Relaxed structures: MgZnO2

One point defect at a time was put into strained MgZnO2: O vacancy (next to 1 Mg and 3 Zn); Zn-on-Mg antisite; Li interstitial. The perfect cell has 28 atoms. Its lattice was held, and the atoms relaxed.

A neutral O vacancy (next to 1 Mg and 3 Zn) in MgZnO2 (R3m), under +3% of biaxial strain in the (0001) plane ({111} on the underlying cubic axes), 28-atom cell, relaxed in PBE (Quantum ESPRESSO):
{"group": "R3", "cell": {"a": 8.912, "c": 15.563}, "sites": [["Mg", "3a", 0, 0, 0.9941], ["Mg", "9b", 0.0466, 0.8083, 0.6641], ["Mg", "9b", 0.1434, 0.4278, 0.9976], ["O", "3a", 0, 0, 0.6285], ["O", "9b", 0.0483, 0.8112, 0.2942], ["O", "9b", 0.049, 0.8081, 0.7931], ["O", "9b", 0.1434, 0.4259, 0.1264], ["O", "9b", 0.1442, 0.4295, 0.6284], ["Zn", "3a", 0, 0, 0.4995], ["Zn", "9b", 0.0444, 0.8213, 0.1651], ["Zn", "9b", 0.1422, 0.4272, 0.4987]]}

A neutral Zn-on-Mg antisite in MgZnO2 (R3m), under +3% of biaxial strain in the (0001) plane ({111} on the underlying cubic axes), 28-atom cell, relaxed in PBE (Quantum ESPRESSO):
{"group": "R3", "cell": {"a": 8.912, "c": 15.563}, "sites": [["Mg", "9b", 0.047, 0.8086, 0.3782], ["Mg", "9b", 0.1438, 0.4284, 0.7116], ["O", "3a", 0, 0, 0.3425], ["O", "3a", 0, 0, 0.8413], ["O", "9b", 0.0475, 0.8092, 0.5067], ["O", "9b", 0.0484, 0.8103, 0.0089], ["O", "9b", 0.1416, 0.427, 0.3417], ["O", "9b", 0.1428, 0.4288, 0.8402], ["Zn", "3a", 0, 0, 0.2137], ["Zn", "3a", 0, 0, 0.7113], ["Zn", "9b", 0.0482, 0.8093, 0.88], ["Zn", "9b", 0.1435, 0.4296, 0.213]]}

A neutral Li interstitial in MgZnO2 (R3m), under +3% of biaxial strain in the (0001) plane ({111} on the underlying cubic axes), 28-atom cell, relaxed in PBE (Quantum ESPRESSO):
{"group": "R3", "cell": {"a": 8.912, "c": 15.563}, "sites": [["Li", "3a", 0, 0, 0.9117], ["Mg", "3a", 0, 0, 0.1494], ["Mg", "9b", 0.0481, 0.7999, 0.8143], ["Mg", "9b", 0.1435, 0.4321, 0.1517], ["O", "3a", 0, 0, 0.2775], ["O", "3a", 0, 0, 0.7884], ["O", "9b", 0.044, 0.8189, 0.9439], ["O", "9b", 0.0441, 0.8094, 0.4468], ["O", "9b", 0.1403, 0.4285, 0.7828], ["O", "9b", 0.1528, 0.429, 0.28], ["Zn", "3a", 0, 0, 0.6558], ["Zn", "9b", 0.0382, 0.8046, 0.3178], ["Zn", "9b", 0.1243, 0.4092, 0.6564]]}
